Relaxed structures: SrLaSi3

One point defect at a time was put into SrLaSi3: Si vacancy (site 2 of 3); La-on-Sr antisite; Si interstitial. The perfect cell has 30 atoms. Its lattice was held, and the atoms relaxed.

A neutral Si vacancy (site 2 of 3) in SrLaSi3 (Cmcm), 30-atom cell, relaxed in r2SCAN:
29
Lattice="-4.6103 0 4.0478 4.6103 0 8.0956 2.3051 12.7793 4.0478" pbc="T T T"
La -0.024 1.735 3.021
Si -0.006 8.534 5.049
Si -2.251 0.527 5.123
Si 2.305 2.771 5.06
Si -2.325 2.906 5.072
Sr 0.009 5.108 5.068
La 2.305 11.046 5.06
La 0 1.757 7.084
Si -2.314 4.23 7.115
Si 2.314 4.23 7.053
Sr -2.314 7.653 7.084
Sr 2.314 7.653 7.084
Si 0 9.844 7.084
Si 0 12.2 7.084
Si 2.251 0.527 9.045
Si 2.325 2.906 9.095
Sr -0.009 5.108 9.1
Sr 4.61 5.153 9.108
Si 0.006 8.534 9.118
Si 4.61 8.587 9.108
La 2.272 11.01 9.119
Si 4.621 12.309 10.927
La 0.024 1.735 11.146
Si 2.305 4.225 11.131
Sr 2.305 7.665 11.131
Si -0.015 9.918 11.118
Si 4.625 9.918 11.145
Si -0.011 12.309 11.336
La 2.338 11.01 13.143

A neutral Si vacancy (site 2 of 3) in SrLaSi3 (Cmcm), 30-atom cell, relaxed in PBEsol:
29
Lattice="-4.4993 0 4.0201 4.4993 0 8.0403 2.2496 12.7165 4.0201" pbc="T T T"
La -0.036 1.73 3.004
Si 2.25 2.681 5.025
Si -2.271 2.876 5.041
Sr 0.009 5.087 5.036
Si -0.001 8.51 5.008
La 2.25 10.997 5.025
Si -2.215 0.507 5.128
La 0 1.752 7.035
Si 2.261 4.177 6.993
Sr -2.255 7.601 7.031
Sr 2.255 7.601 7.039
Si 0 9.811 7.035
Si 0 12.16 7.035
Si -2.261 4.177 7.077
Si 2.215 0.507 8.942
Si 2.271 2.876 9.029
Sr -0.009 5.087 9.034
Sr 4.499 5.135 9.045
Si 4.499 8.553 9.045
Si 0.001 8.51 9.063
La 2.201 10.953 9.064
Si 4.513 12.291 10.747
La 0.036 1.73 11.067
Si 2.25 4.197 11.055
Sr 2.25 7.617 11.055
Si -0.024 9.901 11.056
Si 4.524 9.901 11.055
Si -0.014 12.291 11.364
La 2.299 10.953 13.047

A neutral La-on-Sr antisite in SrLaSi3 (Cmcm), 30-atom cell, relaxed in r2SCAN:
30
Lattice="-4.6103 0 4.0478 4.6103 0 8.0956 2.3051 12.7793 4.0478" pbc="T T T"
La -0.002 1.744 3.026
Si -2.315 0.585 5.052
Si 2.315 0.585 5.068
Si -2.287 2.959 5.065
Si 2.287 2.959 5.055
La 0 5.085 5.06
Si 0 8.418 5.06
La 2.312 11.036 5.059
La 0.002 1.744 7.093
Si -2.305 4.307 7.084
Si 2.289 4.278 7.076
Sr -2.305 7.616 7.084
Sr 2.307 7.632 7.087
Si -0.003 9.828 7.062
Si 0.01 12.195 7.083
Si 2.305 0.572 9.108
Si 2.305 2.943 9.108
Sr -0.012 5.15 9.103
Sr 4.622 5.15 9.112
Si 0.005 8.536 9.108
Si 4.605 8.536 9.107
La 2.305 11.046 9.108
La 0 1.743 11.131
Si 2.321 4.278 11.139
Sr 2.303 7.632 11.128
Si 0 9.858 11.131
Si 0 12.218 11.131
Si 4.6 12.195 11.132
Si 4.613 9.828 11.153
La 2.298 11.036 13.156

A neutral La-on-Sr antisite in SrLaSi3 (Cmcm), 30-atom cell, relaxed in PBEsol:
30
Lattice="-4.4993 0 4.0201 4.4993 0 8.0403 2.2496 12.7165 4.0201" pbc="T T T"
La 0.001 1.741 3.007
Si -2.259 0.587 5.018
Si 2.259 0.587 5.032
Si -2.23 2.942 5.03
Si 2.23 2.942 5.02
La 0 5.078 5.025
Si 0 8.378 5.025
La 2.256 10.977 5.024
La -0.001 1.741 7.043
Si -2.25 4.282 7.035
Si 2.229 4.259 7.029
Sr -2.25 7.563 7.035
Sr 2.253 7.577 7.039
Si -0.002 9.78 7.012
Si 0.006 12.13 7.033
Si 2.25 0.579 9.045
Si 2.25 2.932 9.045
Sr -0.012 5.141 9.043
Sr 4.511 5.141 9.047
Si 0.004 8.491 9.045
Si 4.495 8.491 9.046
La 2.25 10.987 9.045
La 0 1.741 11.055
Si 2.271 4.259 11.062
Sr 2.247 7.577 11.051
Si 0 9.806 11.055
Si 4.502 9.78 11.079
Si 0 12.149 11.055
Si 4.493 12.13 11.058
La 2.243 10.977 13.066

A neutral Si interstitial in SrLaSi3 (Cmcm), 30-atom cell, relaxed in r2SCAN:
31
Lattice="-4.6103 0 4.0478 4.6103 0 8.0956 2.3051 12.7793 4.0478" pbc="T T T"
La -0.017 1.709 3.034
Si -2.327 0.547 5.043
Sr -0.028 5.028 5.043
Si 2.305 0.614 5.06
Si -2.318 2.893 5.072
Si 2.305 2.926 5.06
La 2.305 11.015 5.06
Si -0.127 8.39 5.178
La 0 1.747 7.084
Si -2.357 4.197 7.072
Si 2.357 4.197 7.095
Si 0 7.007 7.084
Sr -2.688 7.637 7.104
Sr 2.688 7.637 7.063
Si 0 9.755 7.084
Si 0 12.158 7.084
Si 0.127 8.39 8.989
Si 2.327 0.547 9.125
Si 2.318 2.893 9.096
Sr 0.028 5.028 9.125
Sr 4.61 5.085 9.108
Si 4.61 8.751 9.108
La 2.319 11.065 9.088
La 0.017 1.709 11.134
Si 2.305 4.203 11.131
Sr 2.305 7.696 11.131
Si 0.047 9.944 11.075
Si 4.595 12.256 11.113
Si 4.563 9.944 11.188
Si 0.016 12.256 11.15
La 2.292 11.065 13.175

A neutral Si interstitial in SrLaSi3 (Cmcm), 30-atom cell, relaxed in PBEsol:
31
Lattice="-4.4993 0 4.0201 4.4993 0 8.0403 2.2496 12.7165 4.0201" pbc="T T T"
La -0.013 1.704 3.012
Si -2.263 0.552 5.009
Si 2.25 0.616 5.025
Si -2.271 2.885 5.047
Si 2.25 2.928 5.025
Sr -0.023 5.009 4.967
La 2.25 10.959 5.025
Si -0.134 8.336 5.144
La 0 1.748 7.035
Si -2.255 4.229 7.022
Si 2.255 4.229 7.048
Si 0 6.903 7.035
Sr 2.636 7.597 7.01
Si 0 9.714 7.035
Si 0 12.09 7.035
Sr -2.636 7.597 7.06
Si 0.134 8.336 8.926
Si 2.271 2.885 9.023
Sr 4.499 5.079 9.045
Si 4.499 8.709 9.045
La 2.269 11.009 9.022
Si 2.263 0.552 9.061
Sr 0.023 5.009 9.104
Si 0.061 9.879 10.984
Si 4.483 12.182 11.039
La 0.013 1.704 11.058
Si 2.25 4.173 11.055
Sr 2.25 7.628 11.055
Si 4.439 9.879 11.127
Si 0.017 12.182 11.072
La 2.23 11.009 13.089
